Relaxed structures: Li8N2Te

In Li8N2Te, one N atom in 8 was replaced by P, As or Se. All runs used one cell of 44 atoms, in which the atoms and the lattice relaxed.

Li8N2Te (I41md), relaxed in r2SCAN+rVV10:
{"group": "I4_1md", "cell": {"a": 7.148, "c": 10.16}, "sites": [["Li", "4a", 0, 0, 0.5809], ["Li", "4a", 0, 0, 0.999], ["Li", "8b", 0, 0.3455, 0.0643], ["Li", "16c", 0.1862, 0.2548, 0.7013], ["N", "8b", 0, 0.2309, 0.8729], ["Te", "4a", 0, 0, 0.2692]]}

Li8N2Te (I41md), relaxed in HSEsol:
{"group": "I4_1md", "cell": {"a": 7.095, "c": 10.081}, "sites": [["Li", "4a", 0, 0, 0.5809], ["Li", "4a", 0, 0, 0.9986], ["Li", "8b", 0, 0.3453, 0.0644], ["Li", "16c", 0.1859, 0.2544, 0.7015], ["N", "8b", 0, 0.2309, 0.8726], ["Te", "4a", 0, 0, 0.2691]]}

P substituting for N in Li8N2Te (I41md), 1 in 8, relaxed in r2SCAN:
44
Lattice="0 7.3357 0.0233 7.2721 0 0 0 -0.0331 -10.3413" pbc="T T T"
Li 0 0.015 -10.287
Li 2.063 5.467 -9.752
Li 5.209 5.467 -9.752
Li 2.235 1.833 -9.71
Li 5.037 1.833 -9.71
N 1.65 0.006 -8.992
N 5.622 0.006 -8.992
Li 3.636 7.224 -8.666
Li 0 1.196 -8.413
Li 0 6.331 -8.281
Te 3.636 3.649 -7.873
Li 0 3.705 -7.743
Li 1.843 1.284 -7.243
Li 5.429 1.284 -7.243
Li 1.868 5.936 -7.206
Li 5.404 5.936 -7.206
N 0 1.946 -6.45
N 0 5.356 -6.428
Li 0 0.002 -5.997
Li 1.16 3.593 -5.873
Li 6.112 3.593 -5.873
Te 3.636 0.003 -5.445
Li 3.636 3.075 -5.001
Li 1.383 1.741 -4.656
Li 5.889 1.741 -4.656
Li 1.271 5.456 -4.73
Li 6.001 5.456 -4.73
N 1.928 3.622 -3.92
N 5.344 3.622 -3.92
Li 3.636 5.019 -3.805
Li 0 3.457 -3.601
Te 0 0.031 -2.815
Li 3.636 0.349 -2.681
Li 3.636 3.2 -2.748
Li 1.608 4.85 -2.277
Li 5.664 4.85 -2.277
Li 1.799 2.247 -2.06
Li 5.473 2.247 -2.06
P 3.636 5.573 -1.348
N 3.636 1.747 -1.177
Li 2.447 0.145 -0.637
Li 4.825 0.145 -0.637
Li 3.636 3.492 -0.4
Te 0 3.564 -0.172

P substituting for N in Li8N2Te (I41md), 1 in 8, relaxed in PBEsol:
44
Lattice="0 7.2952 0.0225 7.2309 0 0 0 -0.0319 -10.2927" pbc="T T T"
Li 0 0.012 -10.25
Li 2.22 1.829 -9.66
Li 5.011 1.829 -9.66
Li 2.047 5.428 -9.704
Li 5.184 5.428 -9.704
N 1.638 0.006 -8.949
N 5.593 0.006 -8.949
Li 3.615 7.184 -8.627
Li 0 1.194 -8.376
Li 0 6.29 -8.244
Te 3.615 3.633 -7.837
Li 0 3.687 -7.719
Li 1.841 1.282 -7.205
Li 5.39 1.282 -7.205
Li 1.866 5.898 -7.168
Li 5.365 5.898 -7.168
N 0 1.941 -6.419
N 0 5.323 -6.396
Li 0 0.003 -5.97
Li 1.159 3.576 -5.847
Li 6.072 3.576 -5.847
Te 3.615 0.004 -5.425
Li 3.615 3.056 -4.987
Li 1.267 5.438 -4.701
Li 5.964 5.438 -4.701
Li 1.381 1.724 -4.629
Li 5.85 1.724 -4.629
N 1.922 3.605 -3.901
N 5.308 3.605 -3.901
Li 3.615 5 -3.792
Li 0 3.44 -3.584
Te 0 0.028 -2.803
Li 3.615 0.351 -2.683
Li 3.615 3.179 -2.735
Li 1.591 4.829 -2.26
Li 5.64 4.829 -2.26
Li 1.779 2.232 -2.046
Li 5.452 2.232 -2.046
P 3.615 5.543 -1.346
N 3.615 1.734 -1.17
Li 2.428 0.142 -0.638
Li 4.803 0.142 -0.638
Li 3.615 3.475 -0.398
Te 0 3.541 -0.18

P substituting for N in Li8N2Te (I41md), 1 in 8, relaxed in r2SCAN+rVV10:
44
Lattice="0 7.3134 0.0252 7.2516 0 0 0 -0.0358 -10.3047" pbc="T T T"
Li 0 0.011 -10.253
Li 2.227 1.825 -9.677
Li 5.024 1.825 -9.677
Li 2.055 5.445 -9.715
Li 5.197 5.445 -9.715
N 1.644 0.003 -8.959
N 5.607 0.003 -8.959
Li 3.626 7.199 -8.631
Li 0 1.189 -8.383
Li 0 6.308 -8.249
Te 3.626 3.637 -7.84
Li 0 3.689 -7.714
Li 1.84 1.282 -7.218
Li 5.412 1.282 -7.218
Li 1.864 5.916 -7.179
Li 5.388 5.916 -7.179
N 0 1.941 -6.425
N 0 5.337 -6.402
Li 0 0 -5.973
Li 1.159 3.586 -5.851
Li 6.093 3.586 -5.851
Te 3.626 0.001 -5.428
Li 3.626 3.06 -4.98
Li 1.269 5.443 -4.708
Li 5.983 5.443 -4.708
Li 1.378 1.733 -4.646
Li 5.873 1.733 -4.646
N 1.924 3.609 -3.904
N 5.328 3.609 -3.904
Li 3.626 5 -3.793
Li 0 3.44 -3.589
Te 0 0.029 -2.806
Li 3.626 0.348 -2.674
Li 3.626 3.192 -2.732
Li 1.599 4.835 -2.266
Li 5.653 4.835 -2.266
Li 1.792 2.241 -2.06
Li 5.459 2.241 -2.06
P 3.626 5.555 -1.342
N 3.626 1.741 -1.171
Li 2.439 0.144 -0.634
Li 4.812 0.144 -0.634
Li 3.626 3.481 -0.392
Te 0 3.552 -0.172

P substituting for N in Li8N2Te (I41md), 1 in 8, relaxed in HSEsol:
44
Lattice="0 7.2603 0.0287 7.1962 0 0 0 -0.0408 -10.227" pbc="T T T"
Li 0 0.002 -10.174
Li 2.21 1.805 -9.605
Li 4.987 1.805 -9.605
Li 2.036 5.401 -9.635
Li 5.16 5.401 -9.635
N 1.631 -0.002 -8.889
N 5.565 -0.002 -8.889
Li 3.598 7.143 -8.562
Li 0 1.173 -8.319
Li 0 6.256 -8.182
Te 3.598 3.609 -7.778
Li 0 3.656 -7.651
Li 1.826 1.274 -7.165
Li 5.37 1.274 -7.165
Li 1.849 5.87 -7.122
Li 5.347 5.87 -7.122
N 0 1.926 -6.373
N 0 5.294 -6.349
Li 0 -0.004 -5.932
Li 1.15 3.563 -5.803
Li 6.046 3.563 -5.803
Te 3.598 0 -5.388
Li 3.598 3.033 -4.938
Li 1.26 5.403 -4.667
Li 5.936 5.403 -4.667
Li 1.368 1.72 -4.616
Li 5.829 1.72 -4.616
N 1.91 3.579 -3.871
N 5.286 3.579 -3.871
Li 3.598 4.954 -3.768
Li 0 3.41 -3.565
Te 0 0.026 -2.784
Li 3.598 0.348 -2.655
Li 3.598 3.166 -2.707
Li 1.584 4.796 -2.248
Li 5.613 4.796 -2.248
Li 1.779 2.224 -2.048
Li 5.417 2.224 -2.048
P 3.598 5.514 -1.33
N 3.598 1.726 -1.157
Li 2.419 0.145 -0.628
Li 4.777 0.145 -0.628
Li 3.598 3.453 -0.385
Te 0 3.525 -0.171

P substituting for N in Li8N2Te (I41md), 1 in 8, relaxed in HSE06:
44
Lattice="0 7.3021 0.0269 7.2376 0 0 0 -0.0381 -10.2871" pbc="T T T"
Li 0 0.008 -10.229
Li 2.224 1.816 -9.662
Li 5.014 1.816 -9.662
Li 2.051 5.44 -9.696
Li 5.187 5.44 -9.696
N 1.642 0.001 -8.942
N 5.596 0.001 -8.942
Li 3.619 7.188 -8.614
Li 0 1.183 -8.367
Li 0 6.297 -8.233
Te 3.619 3.631 -7.826
Li 0 3.68 -7.694
Li 1.832 1.279 -7.207
Li 5.405 1.279 -7.207
Li 1.856 5.907 -7.167
Li 5.382 5.907 -7.167
N 0 1.937 -6.412
N 0 5.328 -6.389
Li 0 -0.002 -5.965
Li 1.155 3.581 -5.838
Li 6.083 3.581 -5.838
Te 3.619 0.001 -5.416
Li 3.619 3.055 -4.966
Li 1.266 5.43 -4.7
Li 5.972 5.43 -4.7
Li 1.373 1.734 -4.641
Li 5.864 1.734 -4.641
N 1.919 3.601 -3.896
N 5.318 3.601 -3.896
Li 3.619 4.986 -3.787
Li 0 3.433 -3.584
Te 0 0.028 -2.799
Li 3.619 0.348 -2.665
Li 3.619 3.185 -2.727
Li 1.599 4.822 -2.265
Li 5.639 4.822 -2.265
Li 1.793 2.237 -2.059
Li 5.445 2.237 -2.059
P 3.619 5.546 -1.338
N 3.619 1.737 -1.167
Li 2.435 0.146 -0.631
Li 4.802 0.146 -0.631
Li 3.619 3.472 -0.392
Te 0 3.547 -0.17

As substituting for N in Li8N2Te (I41md), 1 in 8, relaxed in r2SCAN:
44
Lattice="0 7.3663 0.0265 7.2887 0 0 0 -0.0376 -10.3747" pbc="T T T"
Li 0 0.032 -10.308
Li 2.034 5.498 -9.769
Li 5.254 5.498 -9.769
Li 2.225 1.846 -9.711
Li 5.064 1.846 -9.711
N 1.649 0.013 -9.011
N 5.64 0.013 -9.011
Li 3.644 7.244 -8.706
Li 0 1.206 -8.424
Li 0 6.377 -8.288
Te 3.644 3.66 -7.886
Li 0 3.729 -7.768
Li 1.848 1.275 -7.259
Li 5.44 1.275 -7.259
Li 1.874 5.958 -7.222
Li 5.415 5.958 -7.222
N 0 1.948 -6.468
N 0 5.376 -6.449
Li 0 0 -6.006
Li 1.168 3.59 -5.899
Li 6.121 3.59 -5.899
Te 3.644 -0.002 -5.468
Li 3.644 3.062 -5.013
Li 1.269 5.462 -4.755
Li 6.02 5.462 -4.755
Li 1.393 1.736 -4.669
Li 5.896 1.736 -4.669
N 1.93 3.626 -3.945
N 5.359 3.626 -3.945
Li 3.644 5.025 -3.86
Li 0 3.436 -3.645
Te 0 0.038 -2.829
Li 3.644 3.227 -2.752
Li 3.644 0.384 -2.701
Li 1.578 4.854 -2.311
Li 5.711 4.854 -2.311
Li 1.809 2.264 -2.061
Li 5.48 2.264 -2.061
As 3.644 5.594 -1.358
N 3.644 1.76 -1.183
Li 2.445 0.179 -0.631
Li 4.844 0.179 -0.631
Li 3.644 3.481 -0.376
Te 0 3.567 -0.166

As substituting for N in Li8N2Te (I41md), 1 in 8, relaxed in PBEsol:
44
Lattice="0 7.3255 0.0265 7.2464 0 0 0 -0.0375 -10.3259" pbc="T T T"
Li 0 0.027 -10.271
Li 2.209 1.841 -9.662
Li 5.037 1.841 -9.662
Li 2.017 5.457 -9.72
Li 5.229 5.457 -9.72
N 1.637 0.012 -8.969
N 5.61 0.012 -8.969
Li 3.623 7.203 -8.666
Li 0 1.204 -8.386
Li 0 6.334 -8.25
Te 3.623 3.644 -7.85
Li 0 3.711 -7.744
Li 1.847 1.272 -7.221
Li 5.4 1.272 -7.221
Li 1.872 5.918 -7.183
Li 5.374 5.918 -7.183
N 0 1.941 -6.436
N 0 5.342 -6.416
Li 0 -0.001 -5.979
Li 1.167 3.573 -5.872
Li 6.08 3.573 -5.872
Te 3.623 -0.002 -5.447
Li 3.623 3.041 -4.999
Li 1.264 5.443 -4.725
Li 5.983 5.443 -4.725
Li 1.391 1.718 -4.641
Li 5.855 1.718 -4.641
N 1.924 3.608 -3.925
N 5.322 3.608 -3.925
Li 3.623 5.005 -3.849
Li 0 3.419 -3.628
Te 0 0.034 -2.815
Li 3.623 0.387 -2.703
Li 3.623 3.205 -2.74
Li 1.559 4.832 -2.294
Li 5.687 4.832 -2.294
Li 1.788 2.248 -2.046
Li 5.458 2.248 -2.046
As 3.623 5.565 -1.356
N 3.623 1.746 -1.175
Li 2.425 0.176 -0.631
Li 4.822 0.176 -0.631
Li 3.623 3.463 -0.374
Te 0 3.544 -0.174

As substituting for N in Li8N2Te (I41md), 1 in 8, relaxed in r2SCAN+rVV10:
44
Lattice="0 7.3439 0.0296 7.2671 0 0 0 -0.042 -10.335" pbc="T T T"
Li 0 0.027 -10.271
Li 2.219 1.835 -9.679
Li 5.048 1.835 -9.679
Li 2.026 5.473 -9.727
Li 5.241 5.473 -9.727
N 1.643 0.008 -8.976
N 5.624 0.008 -8.976
Li 3.634 7.217 -8.666
Li 0 1.2 -8.393
Li 0 6.354 -8.252
Te 3.634 3.647 -7.85
Li 0 3.712 -7.736
Li 1.846 1.273 -7.233
Li 5.421 1.273 -7.233
Li 1.869 5.937 -7.192
Li 5.398 5.937 -7.192
N 0 1.942 -6.439
N 0 5.356 -6.419
Li 0 -0.004 -5.98
Li 1.166 3.585 -5.873
Li 6.101 3.585 -5.873
Te 3.634 -0.005 -5.448
Li 3.634 3.045 -4.991
Li 1.387 1.727 -4.659
Li 5.88 1.727 -4.659
Li 1.266 5.449 -4.729
Li 6.001 5.449 -4.729
N 1.926 3.611 -3.926
N 5.341 3.611 -3.926
Li 3.634 5.004 -3.846
Li 0 3.418 -3.632
Te 0 0.035 -2.819
Li 3.634 0.382 -2.694
Li 3.634 3.216 -2.735
Li 1.569 4.837 -2.297
Li 5.698 4.837 -2.297
Li 1.8 2.256 -2.06
Li 5.467 2.256 -2.06
As 3.634 5.577 -1.351
N 3.634 1.753 -1.174
Li 2.437 0.177 -0.629
Li 4.83 0.177 -0.629
Li 3.634 3.471 -0.368
Te 0 3.554 -0.165

As substituting for N in Li8N2Te (I41md), 1 in 8, relaxed in HSEsol:
44
Lattice="0 7.2924 0.0348 7.2114 0 0 0 -0.0493 -10.2569" pbc="T T T"
Li 0 0.018 -10.192
Li 2.204 1.812 -9.608
Li 5.007 1.812 -9.608
Li 2.007 5.428 -9.645
Li 5.205 5.428 -9.645
N 1.631 0.002 -8.905
N 5.581 0.002 -8.905
Li 3.606 7.16 -8.594
Li 0 1.185 -8.328
Li 0 6.305 -8.182
Te 3.606 3.62 -7.788
Li 0 3.679 -7.671
Li 1.832 1.265 -7.179
Li 5.379 1.265 -7.179
Li 1.854 5.891 -7.133
Li 5.358 5.891 -7.133
N 0 1.927 -6.386
N 0 5.313 -6.364
Li 0 -0.009 -5.938
Li 1.158 3.563 -5.824
Li 6.054 3.563 -5.824
Te 3.606 -0.008 -5.408
Li 3.606 3.016 -4.948
Li 1.257 5.41 -4.685
Li 5.954 5.41 -4.685
Li 1.375 1.713 -4.63
Li 5.836 1.713 -4.63
N 1.912 3.58 -3.892
N 5.299 3.58 -3.892
Li 3.606 4.957 -3.819
Li 0 3.387 -3.608
Te 0 0.03 -2.796
Li 3.606 0.385 -2.674
Li 3.606 3.187 -2.711
Li 1.554 4.796 -2.278
Li 5.657 4.796 -2.278
Li 1.786 2.239 -2.048
Li 5.425 2.239 -2.048
As 3.606 5.538 -1.339
N 3.606 1.738 -1.158
Li 2.416 0.177 -0.622
Li 4.795 0.177 -0.622
Li 3.606 3.444 -0.361
Te 0 3.526 -0.163

As substituting for N in Li8N2Te (I41md), 1 in 8, relaxed in HSE06:
44
Lattice="0 7.3352 0.0325 7.2537 0 0 0 -0.0461 -10.3192" pbc="T T T"
Li 0 0.024 -10.249
Li 2.217 1.825 -9.664
Li 5.037 1.825 -9.664
Li 2.021 5.469 -9.708
Li 5.233 5.469 -9.708
N 1.641 0.005 -8.96
N 5.612 0.005 -8.96
Li 3.627 7.207 -8.649
Li 0 1.195 -8.378
Li 0 6.346 -8.235
Te 3.627 3.642 -7.837
Li 0 3.704 -7.716
Li 1.839 1.27 -7.222
Li 5.415 1.27 -7.222
Li 1.861 5.93 -7.18
Li 5.393 5.93 -7.18
N 0 1.937 -6.427
N 0 5.348 -6.407
Li 0 -0.006 -5.973
Li 1.162 3.579 -5.861
Li 6.091 3.579 -5.861
Te 3.627 -0.006 -5.438
Li 3.627 3.04 -4.977
Li 1.382 1.727 -4.656
Li 5.872 1.727 -4.656
Li 1.263 5.437 -4.722
Li 5.991 5.437 -4.722
N 1.921 3.603 -3.919
N 5.333 3.603 -3.919
Li 3.627 4.99 -3.841
Li 0 3.411 -3.628
Te 0 0.033 -2.812
Li 3.627 0.385 -2.685
Li 3.627 3.208 -2.731
Li 1.568 4.823 -2.298
Li 5.686 4.823 -2.298
Li 1.801 2.253 -2.06
Li 5.453 2.253 -2.06
As 3.627 5.57 -1.348
N 3.627 1.749 -1.17
Li 2.433 0.18 -0.624
Li 4.821 0.18 -0.624
Li 3.627 3.462 -0.367
Te 0 3.55 -0.162

Se substituting for N in Li8N2Te (I41md), 1 in 8, relaxed in r2SCAN:
44
Lattice="0 7.3997 0.0738 7.2746 0 0 0 -0.1051 -10.3619" pbc="T T T"
Li 0 -0.063 -10.294
Li 2.209 1.8 -9.692
Li 5.066 1.8 -9.692
Li 2.003 5.463 -9.646
Li 5.271 5.463 -9.646
N 1.662 -0.045 -9.002
N 5.612 -0.045 -9.002
Li 3.637 7.286 -8.542
Li 0 1.172 -8.436
Li 0 6.37 -8.212
Te 3.637 3.648 -7.914
Li 0 3.706 -7.739
Li 1.828 1.256 -7.226
Li 5.446 1.256 -7.226
Li 1.868 5.947 -7.157
Li 5.406 5.947 -7.157
N 0 1.927 -6.434
N 0 5.363 -6.389
Li 0 -0.036 -5.971
Li 1.168 3.593 -5.87
Li 6.106 3.593 -5.87
Te 3.637 -0.047 -5.446
Li 3.637 3.059 -5.069
Li 1.382 1.714 -4.651
Li 5.892 1.714 -4.651
Li 1.263 5.461 -4.713
Li 6.011 5.461 -4.713
N 1.951 3.612 -3.908
N 5.323 3.612 -3.908
Li 3.637 4.953 -3.857
Li 0 3.445 -3.64
Te 0 -0.029 -2.799
Li 3.637 3.05 -2.837
Li 3.637 0.4 -2.725
Li 1.549 4.823 -2.281
Li 5.726 4.823 -2.281
Li 1.753 2.245 -2.053
Li 5.521 2.245 -2.053
Se 3.637 5.638 -1.319
N 3.637 1.746 -1.202
Li 2.426 0.204 -0.602
Li 4.849 0.204 -0.602
Li 3.637 3.475 -0.4
Te 0 3.614 -0.175

Se substituting for N in Li8N2Te (I41md), 1 in 8, relaxed in PBEsol:
44
Lattice="0 7.3608 0.0693 7.2536 0 0 0 -0.099 -10.2907" pbc="T T T"
Li 0 -0.065 -10.245
Li 2.211 1.798 -9.627
Li 5.042 1.798 -9.627
Li 1.999 5.429 -9.587
Li 5.255 5.429 -9.587
N 1.654 -0.045 -8.945
N 5.6 -0.045 -8.945
Li 3.627 7.246 -8.499
Li 0 1.175 -8.391
Li 0 6.332 -8.165
Te 3.627 3.634 -7.848
Li 0 3.689 -7.704
Li 1.829 1.255 -7.177
Li 5.425 1.255 -7.177
Li 1.87 5.919 -7.108
Li 5.384 5.919 -7.108
N 0 1.925 -6.395
N 0 5.332 -6.35
Li 0 -0.033 -5.935
Li 1.171 3.58 -5.835
Li 6.083 3.58 -5.835
Te 3.627 -0.042 -5.42
Li 3.627 3.028 -5.029
Li 1.263 5.445 -4.673
Li 5.99 5.445 -4.673
Li 1.386 1.699 -4.614
Li 5.868 1.699 -4.614
N 1.947 3.596 -3.87
N 5.307 3.596 -3.87
Li 3.627 4.947 -3.843
Li 0 3.427 -3.615
Li 3.627 3.06 -2.794
Li 3.627 0.409 -2.721
Te 0 7.325 -2.722
Li 1.548 4.804 -2.254
Li 5.705 4.804 -2.254
Li 1.754 2.233 -2.036
Li 5.499 2.233 -2.036
Se 3.627 5.611 -1.317
N 3.627 1.74 -1.181
Li 2.412 0.196 -0.608
Li 4.842 0.196 -0.608
Li 3.627 3.47 -0.383
Te 0 3.588 -0.182

Se substituting for N in Li8N2Te (I41md), 1 in 8, relaxed in r2SCAN+rVV10:
44
Lattice="0 7.3764 0.0753 7.2515 0 0 0 -0.1072 -10.3298" pbc="T T T"
Li 0 -0.068 -10.265
Li 2.205 1.793 -9.666
Li 5.047 1.793 -9.666
Li 1.996 5.436 -9.615
Li 5.255 5.436 -9.615
N 1.657 -0.049 -8.974
N 5.594 -0.049 -8.974
Li 3.626 7.258 -8.517
Li 0 1.167 -8.412
Li 0 6.343 -8.186
Te 3.626 3.635 -7.883
Li 0 3.69 -7.714
Li 1.827 1.254 -7.205
Li 5.424 1.254 -7.205
Li 1.866 5.927 -7.134
Li 5.385 5.927 -7.134
N 0 1.92 -6.412
N 0 5.344 -6.367
Li 0 -0.039 -5.955
Li 1.169 3.585 -5.852
Li 6.083 3.585 -5.852
Te 3.626 -0.05 -5.43
Li 3.626 3.042 -5.048
Li 1.262 5.448 -4.693
Li 5.99 5.448 -4.693
Li 1.378 1.703 -4.638
Li 5.874 1.703 -4.638
N 1.946 3.599 -3.892
N 5.306 3.599 -3.892
Li 3.626 4.938 -3.846
Li 0 3.432 -3.632
Li 3.626 3.048 -2.818
Li 3.626 0.402 -2.721
Te 0 7.345 -2.711
Li 1.538 4.81 -2.269
Li 5.714 4.81 -2.269
Li 1.744 2.239 -2.05
Li 5.508 2.239 -2.05
Se 3.626 5.62 -1.316
N 3.626 1.741 -1.193
Li 2.414 0.2 -0.604
Li 4.838 0.2 -0.604
Li 3.626 3.468 -0.392
Te 0 3.6 -0.171

Se substituting for N in Li8N2Te (I41md), 1 in 8, relaxed in HSE06:
44
Lattice="0 7.3686 0.0711 7.248 0 0 0 -0.1016 -10.2932" pbc="T T T"
Li 0 -0.065 -10.229
Li 2.21 1.793 -9.639
Li 5.038 1.793 -9.639
Li 1.999 5.444 -9.588
Li 5.248 5.444 -9.588
N 1.655 -0.041 -8.946
N 5.593 -0.041 -8.946
Li 3.624 7.258 -8.493
Li 0 1.167 -8.39
Li 0 6.341 -8.163
Te 3.624 3.641 -7.857
Li 0 3.688 -7.685
Li 1.818 1.254 -7.185
Li 5.43 1.254 -7.185
Li 1.862 5.928 -7.112
Li 5.386 5.928 -7.112
N 0 1.921 -6.393
N 0 5.343 -6.347
Li 0 -0.036 -5.933
Li 1.164 3.58 -5.826
Li 6.084 3.58 -5.826
Te 3.624 -0.042 -5.416
Li 3.624 3.032 -5.03
Li 1.258 5.433 -4.675
Li 5.99 5.433 -4.675
Li 1.372 1.714 -4.62
Li 5.876 1.714 -4.62
N 1.943 3.597 -3.878
N 5.305 3.597 -3.878
Li 3.624 4.932 -3.845
Li 0 3.427 -3.595
Te 0 -0.027 -2.775
Li 3.624 3.051 -2.807
Li 3.624 0.403 -2.711
Li 1.555 4.797 -2.263
Li 5.693 4.797 -2.263
Li 1.761 2.239 -2.039
Li 5.487 2.239 -2.039
Se 3.624 5.614 -1.315
N 3.624 1.739 -1.19
Li 2.41 0.202 -0.608
Li 4.838 0.202 -0.608
Li 3.624 3.466 -0.385
Te 0 3.603 -0.178
